Relaxed structures: Sb2SeTe2

Films of Sb2SeTe2 with (010) faces were cut to different thicknesses. Each has the bulk's composition, and bare surfaces. Indices refer to the conventional cell of the ordered crystal (Pm). On the hexagonal axes of the simpler crystal in which Se and Te aren't told apart, (010) is of the type {11-20}. The in-plane lattice was held at the bulk's, and all atoms relaxed.

Sb2SeTe2 (Pm), relaxed in PBE (VASP):
{"group": "Pm", "cell": {"a": 7.355, "b": 4.246, "c": 10.725, "beta": 103.06}, "sites": [["Sb", "1a", 0.3814, 0, 0.186], ["Sb", "1a", 0.6092, 0, 0.8114], ["Sb", "1b", 0.1031, 0.5, 0.8263], ["Sb", "1b", 0.9097, 0.5, 0.1863], ["Se", "1a", 0.0043, 0, 0.0035], ["Se", "1b", 0.273, 0.5, 0.3327], ["Te", "1a", 0.2187, 0, 0.6591], ["Te", "1a", 0.7843, 0, 0.3467], ["Te", "1b", 0.5004, 0.5, 0.004], ["Te", "1b", 0.7158, 0.5, 0.644]]}

The (010) surface of Sb2SeTe2 (Pm), 6.3 Å film, relaxed in PBE (VASP):
15
Lattice="10.7257 0.1421 0 -1.7578 7.1415 0 0 0 17.1918" pbc="T T F"
Te 5.575 5.539 6.22
Te 9.62 4.352 6.451
Sb 8.368 0.972 6.617
Se 2.699 1.47 6.634
Sb 1.099 6.025 7.135
Se 10.14 0.377 8.596
Te 6.411 1.716 8.596
Sb 1.369 2.558 8.596
Sb 7.744 4.659 8.596
Te 3.747 5.214 8.596
Sb 1.099 6.025 10.057
Sb 8.368 0.972 10.575
Se 2.699 1.47 10.558
Te 9.62 4.352 10.741
Te 5.575 5.539 10.972

The (010) surface of Sb2SeTe2 (Pm), 10.5 Å film, relaxed in PBE (VASP):
25
Lattice="10.7257 0.1421 0 -1.7578 7.1415 0 0 0 21.3836" pbc="T T F"
Te 5.867 5.146 6.337
Te -0.826 3.591 6.396
Sb 8.659 0.631 6.576
Se 3.02 2.044 6.644
Sb 0.373 6.752 6.638
Se 10.71 0.154 8.371
Sb 1.184 2.925 8.434
Sb 7.784 4.348 8.387
Te 6.657 1.583 8.463
Te 2.364 5.715 8.502
Sb 8.425 0.727 10.692
Se 3.048 1.98 10.692
Te 9.812 3.688 10.692
Te 5.689 5.142 10.692
Sb 0.568 6.633 10.692
Te 6.657 1.583 12.921
Sb 1.184 2.925 12.95
Te 2.364 5.715 12.882
Se 10.71 0.154 13.013
Sb 7.784 4.348 12.996
Se 3.02 2.044 14.74
Sb 0.373 6.752 14.746
Sb 8.659 0.631 14.808
Te -0.826 3.591 14.988
Te 5.867 5.146 15.046

The (010) surface of Sb2SeTe2 (Pm), 14.7 Å film, relaxed in PBE (VASP):
35
Lattice="10.7257 0.1421 0 -1.7578 7.1415 0 0 0 25.5754" pbc="T T F"
Te -0.807 3.612 6.279
Te 5.885 5.108 6.281
Sb 8.69 0.583 6.516
Se 3.044 2.122 6.586
Sb 0.376 6.842 6.58
Se -0.003 0.035 8.316
Sb 1.146 2.99 8.322
Sb 7.83 4.315 8.302
Te 6.743 1.552 8.429
Te 2.28 5.782 8.488
Te 5.678 5.157 10.608
Sb 8.562 0.82 10.745
Te 9.817 3.688 10.67
Se 3.061 1.939 10.772
Sb 0.455 6.528 10.789
Te 6.564 1.632 12.788
Sb 1.359 2.685 12.788
Sb 7.548 4.461 12.788
Te 2.432 5.597 12.788
Se 8.95 7.275 12.788
Sb 8.562 0.82 14.83
Se 3.061 1.939 14.804
Sb 0.455 6.528 14.787
Te 9.817 3.688 14.906
Te 5.678 5.157 14.967
Te 6.743 1.552 17.146
Te 2.28 5.782 17.088
Se -0.003 0.035 17.26
Sb 1.146 2.99 17.254
Sb 7.83 4.315 17.273
Se 3.044 2.122 18.989
Sb 0.376 6.842 18.995
Sb 8.69 0.583 19.059
Te -0.807 3.612 19.297
Te 5.885 5.108 19.295
